Relaxed structures: YbMg2Sb2

Films of YbMg2Sb2 with (0001) faces were cut to different thicknesses. Each has the bulk's composition, and bare surfaces. The in-plane lattice was held at the bulk's, and all atoms relaxed.

The (0001) surface of YbMg2Sb2 (P-3m1), 7.4 Å film, relaxed in PBEsol (VASP):
5
Lattice="4.6246 0 0 -2.3123 4.005 0 0 0 18.4432" pbc="T T F"
Mg 0 2.67 6.747
Sb 2.312 1.335 7.387
Yb 0 0 9.222
Sb 0 2.67 11.056
Mg 2.312 1.335 11.696

The (0001) surface of YbMg2Sb2 (P-3m1), 14.8 Å film, relaxed in PBEsol (VASP):
10
Lattice="4.6246 0 0 -2.3123 4.005 0 0 0 25.8462" pbc="T T F"
Mg 0 2.67 6.733
Sb 2.312 1.335 7.381
Yb 0 0 9.228
Sb 0 2.67 10.984
Mg 2.312 1.335 11.941
Mg 0 2.67 13.906
Sb 2.312 1.335 14.863
Yb 0 0 16.618
Sb 0 2.67 18.466
Mg 2.312 1.335 19.113

The (0001) surface of YbMg2Sb2 (P-3m1), 22.2 Å film, relaxed in PBEsol (VASP):
15
Lattice="4.6246 0 0 -2.3123 4.005 0 0 0 33.2492" pbc="T T F"
Mg 0 2.67 6.734
Sb 2.312 1.335 7.38
Yb 0 0 9.228
Sb 0 2.67 10.983
Mg 2.312 1.335 11.941
Mg 0 2.67 13.903
Sb 2.312 1.335 14.861
Yb 0 0 16.625
Sb 0 2.67 18.388
Mg 2.312 1.335 19.346
Mg 0 2.67 21.308
Sb 2.312 1.335 22.266
Yb 0 0 24.021
Sb 0 2.67 25.869
Mg 2.312 1.335 26.515
